ZrMnGeC (P-6m2)

This crystal was modelled from VMnGaC (P-6m2) by replacing V by Zr, then replacing Ga by Ge.

Structure relaxed by PBEsol in the program GPAW. Also run on that structure: MS1 (VASP). Relaxed separately: the machine-learned potential PET-OMat-S and r2SCAN (VASP).

Computing times, on virtual CPUs of a shared AMD EPYC server
Method | k-points | One run
PBEsol (GPAW) | 15×15×3 | 1.8 min on 8 CPUs
MS1 (VASP) | 15×15×3 | not given
r2SCAN (VASP) | 15×15×3 | not given
PET-OMat-S | n/a | under 1 s on 1 CPU
PBEsol+DMFT (w2dynamics) | 12×12×4 | not given
One run is the wall time to compute the 8-atom cell from scratch, at fixed geometry with those k-points, plus any analysis of its bands, orbitals and charges, which differs between methods. DMFT's k-points and times are for primitive cells, which can have fewer atoms, and one run covers its bands and all the iterations of its loop.

The formation energy's elemental references include diamond-cubic C and antiferromagnetic fcc Mn. MS1 is a meta-GGA “made simple”, with one fitted parameter. The density of states is a broadened average over interpolated bands, and can be 20% or more from the value at the Fermi level itself. The spins were started parallel, and another order may lie lower.

data_ZrMnGeC
_symmetry_space_group_name_H-M 'P-6m2'
_symmetry_Int_Tables_number 187
_cell_length_a 3.148
_cell_length_b 3.148
_cell_length_c 12.316
_cell_angle_alpha 90
_cell_angle_beta 90
_cell_angle_gamma 120
loop_
_atom_site_label
_atom_site_fract_x
_atom_site_fract_y
_atom_site_fract_z
C1 0.3333 0.6667 0.2096
Zr1 0.6667 0.3333 0.3203
Mn1 0 0 0.1447
Ge1 0.6667 0.3333 0
Ge2 0 0 0.5

Property | Method and value
Formation energy (eV/atom) | PBEsol gives −0.460, PET-OMat-S gives −0.412
Spin moment per atom (μB) | PBEsol gives 0.27, MS1 gives 0.33, r2SCAN gives 0.72
Volume per atom (Å³) | PBEsol gives 13.22, PET-OMat-S gives 13.75
Bulk modulus (GPa) | PET-OMat-S gives 145
Density of states within 0.4 eV of E_F (states/eV per atom) | PBEsol gives 0.48, MS1 gives 0.34, r2SCAN gives 0.43

It has no band gap in PBEsol, and the states at the Fermi level are mainly Mn d. Dynamical mean-field theory (PBEsol+DMFT in w2dynamics; U = 6 eV and J = 0.76 eV on Mn d) describes the paramagnet at 600 K. Such results depend on U and J. The paramagnet is a metal whose quasiparticles are damped, so its mass enhancement is rough. It has a mass enhancement of 2.1 and unscreened d moments of up to 0.9 μB.

At 0 K, PET-OMat-S finds no imaginary vibration in a supercell of 32 atoms.